Relaxed structures: Nb2O5

A uniaxial stress strained Nb2O5 along [001]. Positive strain is tensile. The atoms and the rest of the lattice relaxed, so that the only stress is the imposed one.

Nb2O5 (C2/m), relaxed in LDA (VASP):
{"group": "C2/m", "cell": {"a": 12.936, "b": 3.83, "c": 3.948, "beta": 90.72}, "sites": [["Nb", "4i", 0.1467, 0, 0.0586], ["O", "2a", 0, 0, 0], ["O", "4i", 0.1495, 0, 0.5184], ["O", "4i", 0.1856, 0.5, 0.0045]]}

Nb2O5 (C2/m), relaxed in vdW-DF3-opt1 (Quantum ESPRESSO):
{"group": "C2/m", "cell": {"a": 12.91, "b": 3.827, "c": 3.962, "beta": 90.66}, "sites": [["Nb", "4i", 0.1466, 0, 0.0621], ["O", "2a", 0, 0, 0], ["O", "4i", 0.1494, 0, 0.5149], ["O", "4i", 0.1848, 0.5, 0.0033]]}

Nb2O5 (C2/m), -1.2% uniaxial strain along [001], relaxed in HSE06 (VASP):
{"group": "C2/m", "cell": {"a": 12.875, "b": 3.812, "c": 3.919, "beta": 90.56}, "sites": [["Nb", "4i", 0.1461, 0, 0.0594], ["O", "2a", 0, 0, 0], ["O", "4i", 0.1482, 0, 0.5106], ["O", "4i", 0.185, 0.5, 0.0037]]}

Nb2O5 (C2/m), -1.2% uniaxial strain along [001], relaxed in PBEsol (Quantum ESPRESSO):
{"group": "C2/m", "cell": {"a": 12.914, "b": 3.825, "c": 3.91, "beta": 90.56}, "sites": [["Nb", "4i", 0.1465, 0, 0.0539], ["O", "2a", 0, 0, 0], ["O", "4i", 0.1495, 0, 0.5131], ["O", "4i", 0.1847, 0.5, 0.0025]]}

Nb2O5 (C2/m), -1.2% uniaxial strain along [001], relaxed in r2SCAN (VASP):
{"group": "C2/m", "cell": {"a": 12.946, "b": 3.826, "c": 3.928, "beta": 90.64}, "sites": [["Nb", "4i", 0.1461, 0, 0.058], ["O", "2a", 0, 0, 0], ["O", "4i", 0.1491, 0, 0.5127], ["O", "4i", 0.1847, 0.5, 0.0031]]}

Nb2O5 (C2/m), -1.2% uniaxial strain along [001], relaxed in LDA (VASP):
{"group": "C2/m", "cell": {"a": 12.984, "b": 3.835, "c": 3.9, "beta": 90.6}, "sites": [["Nb", "4i", 0.1465, 0, 0.0487], ["O", "2a", 0, 0, 0], ["O", "4i", 0.1505, 0, 0.5165], ["O", "4i", 0.1854, 0.5, 0.0029]]}

Nb2O5 (C2/m), -1.2% uniaxial strain along [001], relaxed in vdW-DF3-opt1 (Quantum ESPRESSO):
{"group": "C2/m", "cell": {"a": 12.955, "b": 3.831, "c": 3.915, "beta": 90.57}, "sites": [["Nb", "4i", 0.1464, 0, 0.0538], ["O", "2a", 0, 0, 0], ["O", "4i", 0.15, 0, 0.5142], ["O", "4i", 0.1847, 0.5, 0.0021]]}

Nb2O5 (C2/m), +1.2% uniaxial strain along [001], relaxed in HSE06 (VASP) (doubtful: two programs disagree under PBEsol):
{"group": "C2/m", "cell": {"a": 12.794, "b": 3.808, "c": 4.014, "beta": 90.67}, "sites": [["Nb", "4i", 0.1465, 0, 0.0715], ["O", "2a", 0, 0, 0], ["O", "4i", 0.1479, 0, 0.5085], ["O", "4i", 0.185, 0.5, 0.0053]]}

Nb2O5 (C2/m), +1.2% uniaxial strain along [001], relaxed in PBEsol (Quantum ESPRESSO) (doubtful: two programs disagree under PBEsol):
{"group": "C2/m", "cell": {"a": 12.827, "b": 3.819, "c": 4.005, "beta": 90.73}, "sites": [["Nb", "4i", 0.1469, 0, 0.0686], ["O", "2a", 0, 0, 0], ["O", "4i", 0.1487, 0, 0.5128], ["O", "4i", 0.1848, 0.5, 0.0046]]}

Nb2O5 (C2/m), +1.2% uniaxial strain along [001], relaxed in r2SCAN (VASP) (doubtful: two programs disagree under PBEsol):
{"group": "C2/m", "cell": {"a": 12.861, "b": 3.82, "c": 4.024, "beta": 90.78}, "sites": [["Nb", "4i", 0.1465, 0, 0.0712], ["O", "2a", 0, 0, 0], ["O", "4i", 0.1485, 0, 0.5116], ["O", "4i", 0.1848, 0.5, 0.0049]]}

Nb2O5 (C2/m), +1.2% uniaxial strain along [001], relaxed in LDA (VASP):
{"group": "C2/m", "cell": {"a": 12.887, "b": 3.826, "c": 3.995, "beta": 90.82}, "sites": [["Nb", "4i", 0.1469, 0, 0.0668], ["O", "2a", 0, 0, 0], ["O", "4i", 0.149, 0, 0.5192], ["O", "4i", 0.1856, 0.5, 0.0059]]}

Nb2O5 (C2/m), +1.2% uniaxial strain along [001], relaxed in vdW-DF3-opt1 (Quantum ESPRESSO):
{"group": "C2/m", "cell": {"a": 12.865, "b": 3.823, "c": 4.01, "beta": 90.75}, "sites": [["Nb", "4i", 0.1468, 0, 0.069], ["O", "2a", 0, 0, 0], ["O", "4i", 0.1491, 0, 0.5145], ["O", "4i", 0.1848, 0.5, 0.0042]]}

Nb2O5 (C2/m), +2.4% uniaxial strain along [001], relaxed in HSE06 (VASP):
{"group": "C2/m", "cell": {"a": 12.754, "b": 3.806, "c": 4.062, "beta": 90.73}, "sites": [["Nb", "4i", 0.1467, 0, 0.0765], ["O", "2a", 0, 0, 0], ["O", "4i", 0.1478, 0, 0.507], ["O", "4i", 0.185, 0.5, 0.0063]]}

Nb2O5 (C2/m), +2.4% uniaxial strain along [001], relaxed in PBEsol (Quantum ESPRESSO):
{"group": "C2/m", "cell": {"a": 12.785, "b": 3.816, "c": 4.053, "beta": 90.8}, "sites": [["Nb", "4i", 0.1471, 0, 0.0743], ["O", "2a", 0, 0, 0], ["O", "4i", 0.1486, 0, 0.5116], ["O", "4i", 0.1848, 0.5, 0.0054]]}

Nb2O5 (C2/m), +2.4% uniaxial strain along [001], relaxed in r2SCAN (VASP):
{"group": "C2/m", "cell": {"a": 12.819, "b": 3.817, "c": 4.072, "beta": 90.85}, "sites": [["Nb", "4i", 0.1467, 0, 0.0765], ["O", "2a", 0, 0, 0], ["O", "4i", 0.1483, 0, 0.5104], ["O", "4i", 0.1848, 0.5, 0.0057]]}

Nb2O5 (C2/m), +2.4% uniaxial strain along [001], relaxed in LDA (VASP):
{"group": "C2/m", "cell": {"a": 12.838, "b": 3.823, "c": 4.042, "beta": 90.92}, "sites": [["Nb", "4i", 0.1472, 0, 0.0735], ["O", "2a", 0, 0, 0], ["O", "4i", 0.1489, 0, 0.519], ["O", "4i", 0.1856, 0.5, 0.0069]]}

Nb2O5 (C2/m), +2.4% uniaxial strain along [001], relaxed in vdW-DF3-opt1 (Quantum ESPRESSO):
{"group": "C2/m", "cell": {"a": 12.821, "b": 3.82, "c": 4.057, "beta": 90.82}, "sites": [["Nb", "4i", 0.1469, 0, 0.075], ["O", "2a", 0, 0, 0], ["O", "4i", 0.1489, 0, 0.5137], ["O", "4i", 0.1847, 0.5, 0.005]]}

Nb2O5 (C2/m), +2.4% uniaxial strain along [001], other dimensions held, relaxed in HSE06 (VASP):
{"group": "C2/m", "cell": {"a": 12.833, "b": 3.81, "c": 4.062, "beta": 90.64}, "sites": [["Nb", "4i", 0.1463, 0, 0.0737], ["O", "2a", 0, 0, 0], ["O", "4i", 0.1475, 0, 0.5044], ["O", "4i", 0.1852, 0.5, 0.0053]]}

Nb2O5 (C2/m), +2.4% uniaxial strain along [001], other dimensions held, relaxed in PBEsol (Quantum ESPRESSO):
{"group": "C2/m", "cell": {"a": 12.87, "b": 3.822, "c": 4.053, "beta": 90.67}, "sites": [["Nb", "4i", 0.1467, 0, 0.0711], ["O", "2a", 0, 0, 0], ["O", "4i", 0.1482, 0, 0.5088], ["O", "4i", 0.1851, 0.5, 0.0046]]}

Nb2O5 (C2/m), +2.4% uniaxial strain along [001], other dimensions held, relaxed in r2SCAN (VASP):
{"group": "C2/m", "cell": {"a": 12.903, "b": 3.823, "c": 4.072, "beta": 90.73}, "sites": [["Nb", "4i", 0.1463, 0, 0.0735], ["O", "2a", 0, 0, 0], ["O", "4i", 0.1481, 0, 0.5076], ["O", "4i", 0.185, 0.5, 0.0048]]}

Nb2O5 (C2/m), +2.4% uniaxial strain along [001], other dimensions held, relaxed in LDA (VASP):
{"group": "C2/m", "cell": {"a": 12.936, "b": 3.83, "c": 4.042, "beta": 90.74}, "sites": [["Nb", "4i", 0.1467, 0, 0.0694], ["O", "2a", 0, 0, 0], ["O", "4i", 0.1485, 0, 0.5154], ["O", "4i", 0.186, 0.5, 0.0059]]}

Nb2O5 (C2/m), +2.4% uniaxial strain along [001], other dimensions held, relaxed in vdW-DF3-opt1 (Quantum ESPRESSO):
{"group": "C2/m", "cell": {"a": 12.91, "b": 3.827, "c": 4.057, "beta": 90.68}, "sites": [["Nb", "4i", 0.1466, 0, 0.0717], ["O", "2a", 0, 0, 0], ["O", "4i", 0.1485, 0, 0.5108], ["O", "4i", 0.1851, 0.5, 0.0043]]}
